Relaxed structures: Ba4Hf3S10

Shear strain was applied to Ba4Hf3S10 between [100] and [001]. The strain is the decrease of the right angle between them, in hundredths of a radian. Only the atoms relaxed in the strained cells.

Ba4Hf3S10 (I4/mmm), relaxed in r2SCAN (VASP):
{"group": "I4/mmm", "cell": {"a": 4.973, "c": 35.568}, "sites": [["Ba", "4e", 0, 0, 0.2998], ["Ba", "4e", 0, 0, 0.4322], ["Hf", "2a", 0, 0, 0], ["Hf", "4e", 0, 0, 0.1423], ["S", "4c", 0, 0.5, 0], ["S", "4e", 0, 0, 0.0702], ["S", "4e", 0, 0, 0.2121], ["S", "8g", 0, 0.5, 0.1389]]}

Ba4Hf3S10 (I4/mmm), relaxed in PBEsol (Quantum ESPRESSO):
{"group": "I4/mmm", "cell": {"a": 4.943, "c": 35.213}, "sites": [["Ba", "4e", 0, 0, 0.3003], ["Ba", "4e", 0, 0, 0.4324], ["Hf", "2a", 0, 0, 0], ["Hf", "4e", 0, 0, 0.1428], ["S", "4c", 0, 0.5, 0], ["S", "4e", 0, 0, 0.0705], ["S", "4e", 0, 0, 0.213], ["S", "8g", 0, 0.5, 0.1388]]}

Ba4Hf3S10 (I4/mmm), +1.2% shear strain between [100] and [001], relaxed in r2SCAN (VASP):
{"group": "C2/m", "cell": {"a": 35.858, "b": 4.973, "c": 4.973, "beta": 97.28}, "sites": [["Ba", "4i", 0.0677, 0.5, 0.5649], ["Ba", "4i", 0.2002, 0.5, 0.6957], ["Hf", "2a", 0, 0, 0], ["Hf", "4i", 0.1423, 0, 0.1401], ["S", "2b", 0, 0.5, 0], ["S", "2c", 0, 0, 0.5], ["S", "4i", 0.0702, 0, 0.0683], ["S", "4i", 0.1389, 0.5, 0.1373], ["S", "4i", 0.1389, 0, 0.6364], ["S", "4i", 0.2121, 0, 0.2053]]}

Ba4Hf3S10 (I4/mmm), +1.2% shear strain between [100] and [001], relaxed in PBEsol (Quantum ESPRESSO):
{"group": "C2/m", "cell": {"a": 35.499, "b": 4.943, "c": 4.943, "beta": 97.32}, "sites": [["Ba", "4i", 0.0676, 0.5, 0.5644], ["Ba", "4i", 0.1997, 0.5, 0.6958], ["Hf", "2a", 0, 0, 0], ["Hf", "4i", 0.1429, 0, 0.1408], ["S", "2b", 0, 0.5, 0], ["S", "2c", 0, 0, 0.5], ["S", "4i", 0.0705, 0, 0.0688], ["S", "4i", 0.1389, 0.5, 0.1384], ["S", "4i", 0.1389, 0, 0.6369], ["S", "4i", 0.213, 0, 0.2061]]}

Ba4Hf3S10 (I4/mmm), +2.4% shear strain between [100] and [001], relaxed in r2SCAN (VASP):
{"group": "C2/m", "cell": {"a": 35.801, "b": 4.973, "c": 4.974, "beta": 96.61}, "sites": [["Ba", "4i", 0.0677, 0.5, 0.562], ["Ba", "4i", 0.2002, 0.5, 0.6914], ["Hf", "2a", 0, 0, 0], ["Hf", "4i", 0.1423, 0, 0.1379], ["S", "2b", 0, 0.5, 0], ["S", "2c", 0, 0, 0.5], ["S", "4i", 0.0702, 0, 0.0665], ["S", "4i", 0.1389, 0.5, 0.1358], ["S", "4i", 0.139, 0, 0.634], ["S", "4i", 0.2122, 0, 0.1986]]}

Ba4Hf3S10 (I4/mmm), +2.4% shear strain between [100] and [001], relaxed in PBEsol (Quantum ESPRESSO):
{"group": "C2/m", "cell": {"a": 35.442, "b": 4.943, "c": 4.943, "beta": 96.64}, "sites": [["Ba", "4i", 0.0675, 0.5, 0.5605], ["Ba", "4i", 0.1997, 0.5, 0.6918], ["Hf", "2a", 0, 0, 0], ["Hf", "4i", 0.1429, 0, 0.1388], ["S", "2b", 0, 0.5, 0], ["S", "2c", 0, 0, 0.5], ["S", "4i", 0.0705, 0, 0.067], ["S", "4i", 0.1389, 0.5, 0.1379], ["S", "4i", 0.1389, 0, 0.6349], ["S", "4i", 0.2131, 0, 0.1993]]}

Ba4Hf3S10 (I4/mmm), +3.6% shear strain between [100] and [001], relaxed in r2SCAN (VASP):
{"group": "C2/m", "cell": {"a": 35.745, "b": 4.973, "c": 4.974, "beta": 95.93}, "sites": [["Ba", "4i", 0.0677, 0.5, 0.5589], ["Ba", "4i", 0.2002, 0.5, 0.6867], ["Hf", "2a", 0, 0, 0], ["Hf", "4i", 0.1424, 0, 0.1354], ["S", "2b", 0, 0.5, 0], ["S", "2c", 0, 0, 0.5], ["S", "4i", 0.0702, 0, 0.0645], ["S", "4i", 0.139, 0.5, 0.1341], ["S", "4i", 0.139, 0, 0.6313], ["S", "4i", 0.2122, 0, 0.1917]]}

Ba4Hf3S10 (I4/mmm), +3.6% shear strain between [100] and [001], relaxed in PBEsol (Quantum ESPRESSO):
{"group": "C2/m", "cell": {"a": 35.387, "b": 4.943, "c": 4.944, "beta": 95.96}, "sites": [["Ba", "4i", 0.0675, 0.5, 0.5568], ["Ba", "4i", 0.1998, 0.5, 0.6877], ["Hf", "2a", 0, 0, 0], ["Hf", "4i", 0.1429, 0, 0.1369], ["S", "2b", 0, 0.5, 0], ["S", "2c", 0, 0, 0.5], ["S", "4i", 0.0705, 0, 0.0653], ["S", "4i", 0.139, 0.5, 0.1374], ["S", "4i", 0.139, 0, 0.6329], ["S", "4i", 0.2131, 0, 0.1924]]}
